Relaxed structures: SrHfO3

In SrHfO3, a fraction x of the Hf atoms was replaced by Zr. Every composition used one cell of 20 atoms with 4 of these sites, and the atoms and the lattice relaxed.

Sr4HfZr3O12 (P4/m), relaxed in PBEsol (VASP):
{"group": "P4/m", "cell": {"a": 5.735, "c": 8.311}, "sites": [["Hf", "1d", 0.5, 0.5, 0.5], ["O", "2g", 0, 0, 0.2501], ["O", "2h", 0.5, 0.5, 0.2513], ["O", "4j", 0.1895, 0.6894, 0], ["O", "4k", 0.1945, 0.3082, 0.5], ["Sr", "4i", 0, 0.5, 0.2508], ["Zr", "1a", 0, 0, 0], ["Zr", "1b", 0, 0, 0.5], ["Zr", "1c", 0.5, 0.5, 0]]}
